Relaxed structures: Al4P2AsSb

In Al4P2AsSb, one As atom in 4 was replaced by Ge, Se or Sn. All runs used one cell of 32 atoms, in which the atoms and the lattice relaxed.

Ge substituting for As in Al4P2AsSb (Pm), 1 in 4, relaxed in PBE:
32
Lattice="-4.671 0 -6.7045 6.9995 8.0686 0.005 6.9995 -8.0686 0.005" pbc="T T T"
Al 2.427 -4.034 -6.611
Al -1.287 -2.026 -6.556
Al 5.712 -2.008 -6.551
Al -4.573 -0.001 -6.615
Al 2.469 0.024 -6.57
Al -1.263 2.017 -6.56
Al 2.469 4.011 -6.57
Al 5.642 2.017 -6.529
P 5.834 -6.051 -4.176
P 2.334 -4.034 -4.219
P 5.831 -2.011 -4.173
P 2.33 -0.012 -4.166
P 9.334 0 -4.214
P 5.838 2.017 -4.173
P 2.33 4.046 -4.166
P 5.831 6.046 -4.173
Al 4.649 -4.032 -3.505
Al -2.351 -0.002 -3.51
Al 4.659 0.01 -3.485
Al 4.659 4.024 -3.485
Al 1.18 -2.029 -3.411
Al 8.179 -2.005 -3.406
Al 1.182 2.017 -3.413
Al 8.177 2.017 -3.391
Sb 4.664 -4.058 -0.865
As 1.147 -2.017 -0.864
As 8.146 -2.018 -0.859
Sb 11.663 0.024 -0.86
As 1.165 2.017 -0.865
Ge 8.126 2.017 -0.903
Sb 4.703 -0.014 -0.846
Sb 4.703 4.048 -0.846

Se substituting for As in Al4P2AsSb (Pm), 1 in 4, spin-polarized, relaxed in PBE:
32
Lattice="-4.6914 0 -6.675 7.0156 8.1098 0.0152 7.0156 -8.1098 0.0152" pbc="T T T"
Al 2.405 -4.062 -6.57
Al -4.611 0.007 -6.585
Al -1.275 -2.008 -6.522
Al 5.74 -2.046 -6.507
Al 2.404 -0.07 -6.525
Al -1.294 2.027 -6.523
Al 5.776 2.027 -6.477
Al 2.404 4.125 -6.525
P 2.333 -4.047 -4.168
P 9.349 -0.007 -4.153
P 5.839 -6.082 -4.135
P 5.839 -2.039 -4.134
P 2.341 0.004 -4.145
P 5.814 2.027 -4.123
P 2.341 4.051 -4.145
P 5.839 6.094 -4.134
Al 4.66 -4.064 -3.48
Al -2.356 0.009 -3.495
Al 4.667 -0.019 -3.475
Al 8.176 2.027 -3.516
Al 4.667 4.074 -3.475
Al 1.169 -2.028 -3.397
Al 8.185 -2.027 -3.382
Al 1.17 2.027 -3.386
As 1.177 -2.016 -0.853
Sb 4.66 -4.046 -0.846
As 8.192 -2.039 -0.838
Sb 4.696 0.018 -0.844
Sb 11.676 -0.009 -0.831
As 1.159 2.027 -0.847
Se 8.18 2.027 -0.817
Sb 4.696 4.037 -0.844

Sn substituting for As in Al4P2AsSb (Pm), 1 in 4, relaxed in PBE:
32
Lattice="-4.6695 0 -6.7368 6.9921 8.1615 0.0087 6.9921 -8.1615 0.0087" pbc="T T T"
Al 2.432 -4.084 -6.68
Al -4.56 0.003 -6.688
Al -1.283 -2.049 -6.591
Al 5.709 -2.031 -6.583
Al -1.252 2.04 -6.598
Al 2.424 -0.097 -6.519
Al 5.784 2.04 -6.513
Al 2.424 4.178 -6.519
P 2.331 -4.065 -4.286
P 9.324 -0.016 -4.277
P 5.819 -6.121 -4.199
P 5.816 -2.036 -4.193
P 5.814 2.04 -4.17
P 5.816 6.117 -4.193
P 2.312 -0.032 -4.127
P 2.312 4.112 -4.127
Al 4.639 -4.083 -3.532
Al -2.353 0.002 -3.54
Al 4.659 -0.005 -3.482
Al 8.189 2.04 -3.54
Al 4.659 4.086 -3.482
Al 1.165 -2.07 -3.414
Al 8.157 -2.01 -3.405
Al 1.169 2.04 -3.415
Sb 4.651 -4.08 -0.883
As 8.139 -2.055 -0.859
As 1.147 -2.026 -0.868
Sb 11.643 -0.001 -0.874
As 1.166 2.04 -0.869
Sn 8.088 2.04 -0.913
Sb 4.686 -0.016 -0.832
Sb 4.686 4.096 -0.832
